Relaxed structures: CuZn2Al

Films of CuZn2Al with (100) faces were cut to different thicknesses. Each has the bulk's composition, and bare surfaces. Indices refer to the conventional cell of the ordered crystal (I4/mmm). On the tetragonal axes of the simpler crystal in which Al and Cu aren't told apart, (100) is of the type {110}. The in-plane lattice was held at the bulk's, and all atoms relaxed.

CuZn2Al (I4/mmm), relaxed in PBEsol:
{"group": "I4/mmm", "cell": {"a": 3.754, "c": 7.704}, "sites": [["Al", "2b", 0, 0, 0.5], ["Cu", "2a", 0, 0, 0], ["Zn", "4d", 0, 0.5, 0.25]]}

CuZn2Al (I4/mmm), relaxed in r2SCAN+D4:
{"group": "I4/mmm", "cell": {"a": 3.744, "c": 7.697}, "sites": [["Al", "2b", 0, 0, 0.5], ["Cu", "2a", 0, 0, 0], ["Zn", "4d", 0, 0.5, 0.25]]}

The (100) surface of CuZn2Al (I4/mmm), 3.8 Å film, relaxed in r2SCAN:
8
Lattice="7.7316 0 0 0 3.7611 0 0 0 14.8789" pbc="T T F"
Al 0 1.881 6.33
Zn 2.091 0 6.513
Zn 5.641 0 6.513
Cu 3.866 1.881 6.892
Cu 0 0 7.986
Zn 1.775 1.881 8.365
Zn 5.956 1.881 8.365
Al 3.866 0 8.549

The (100) surface of CuZn2Al (I4/mmm), 3.8 Å film, relaxed in PBEsol:
8
Lattice="7.7045 0 0 0 3.7541 0 0 0 14.8789" pbc="T T F"
Al 0 1.877 6.294
Zn 2.101 0 6.511
Zn 5.603 0 6.511
Cu 3.852 1.877 6.913
Cu 0 0 7.966
Zn 1.751 1.877 8.368
Zn 5.953 1.877 8.368
Al 3.852 0 8.585

The (100) surface of CuZn2Al (I4/mmm), 3.8 Å film, relaxed in r2SCAN+D4:
8
Lattice="7.6967 0 0 0 3.7441 0 0 0 14.8789" pbc="T T F"
Al 0 1.872 6.327
Zn 2.078 0 6.504
Zn 5.619 0 6.504
Cu 3.848 1.872 6.875
Cu 0 0 8.004
Zn 1.771 1.872 8.375
Zn 5.926 1.872 8.375
Al 3.848 0 8.552

The (100) surface of CuZn2Al (I4/mmm), 5.6 Å film, relaxed in r2SCAN:
12
Lattice="7.7316 0 0 0 3.7611 0 0 0 16.7577" pbc="T T F"
Al 0 1.881 6.414
Zn 1.966 0 6.491
Zn 5.766 0 6.491
Cu 3.866 1.881 6.772
Cu 0 0 8.379
Al 3.866 0 8.379
Zn 1.826 1.881 8.379
Zn 5.905 1.881 8.379
Cu 3.866 1.881 9.986
Zn 1.966 0 10.266
Zn 5.766 0 10.266
Al 0 1.881 10.344

The (100) surface of CuZn2Al (I4/mmm), 5.6 Å film, relaxed in PBEsol:
12
Lattice="7.7045 0 0 0 3.7541 0 0 0 16.7577" pbc="T T F"
Al 0 1.877 6.404
Zn 1.969 0 6.481
Zn 5.736 0 6.481
Cu 3.852 1.877 6.769
Cu 0 0 8.379
Al 3.852 0 8.379
Zn 1.817 1.877 8.379
Zn 5.888 1.877 8.379
Cu 3.852 1.877 9.989
Zn 1.969 0 10.276
Zn 5.736 0 10.276
Al 0 1.877 10.354

The (100) surface of CuZn2Al (I4/mmm), 5.6 Å film, relaxed in r2SCAN+D4:
12
Lattice="7.6967 0 0 0 3.7441 0 0 0 16.7577" pbc="T T F"
Al 0 1.872 6.406
Zn 1.96 0 6.486
Zn 5.737 0 6.486
Cu 3.848 1.872 6.765
Cu 0 0 8.379
Al 3.848 0 8.379
Zn 1.815 1.872 8.379
Zn 5.882 1.872 8.379
Cu 3.848 1.872 9.993
Zn 1.96 0 10.271
Zn 5.737 0 10.271
Al 0 1.872 10.351

The (100) surface of CuZn2Al (I4/mmm), 7.5 Å film, relaxed in r2SCAN:
16
Lattice="7.7316 0 0 0 3.7611 0 0 0 18.6366" pbc="T T F"
Al 0 1.881 6.398
Zn 1.95 0 6.505
Zn 5.782 0 6.505
Cu 3.866 1.881 6.777
Cu 0 0 8.413
Al 3.866 0 8.403
Zn 1.884 1.881 8.392
Zn 5.848 1.881 8.392
Zn 1.982 0 10.244
Zn 5.749 0 10.244
Al 0 1.881 10.233
Cu 3.866 1.881 10.224
Cu 0 0 11.86
Zn 1.916 1.881 12.131
Zn 5.816 1.881 12.131
Al 3.866 0 12.239

The (100) surface of CuZn2Al (I4/mmm), 7.5 Å film, relaxed in PBEsol:
16
Lattice="7.7045 0 0 0 3.7541 0 0 0 18.6366" pbc="T T F"
Al 0 1.877 6.372
Zn 1.966 0 6.492
Zn 5.739 0 6.492
Cu 3.852 1.877 6.785
Cu 0 0 8.391
Al 3.852 0 8.419
Zn 1.877 1.877 8.388
Zn 5.828 1.877 8.388
Zn 1.975 0 10.249
Zn 5.729 0 10.249
Al 0 1.877 10.217
Cu 3.852 1.877 10.246
Cu 0 0 11.852
Zn 1.886 1.877 12.145
Zn 5.818 1.877 12.145
Al 3.852 0 12.265

The (100) surface of CuZn2Al (I4/mmm), 7.5 Å film, relaxed in r2SCAN+D4:
16
Lattice="7.6967 0 0 0 3.7441 0 0 0 18.6366" pbc="T T F"
Al 0 1.872 6.395
Zn 1.944 0 6.501
Zn 5.752 0 6.501
Cu 3.848 1.872 6.772
Cu 0 0 8.412
Al 3.848 0 8.402
Zn 1.874 1.872 8.393
Zn 5.823 1.872 8.393
Zn 1.975 0 10.243
Zn 5.722 0 10.243
Al 0 1.872 10.235
Cu 3.848 1.872 10.224
Cu 0 0 11.865
Zn 1.904 1.872 12.135
Zn 5.793 1.872 12.135
Al 3.848 0 12.242
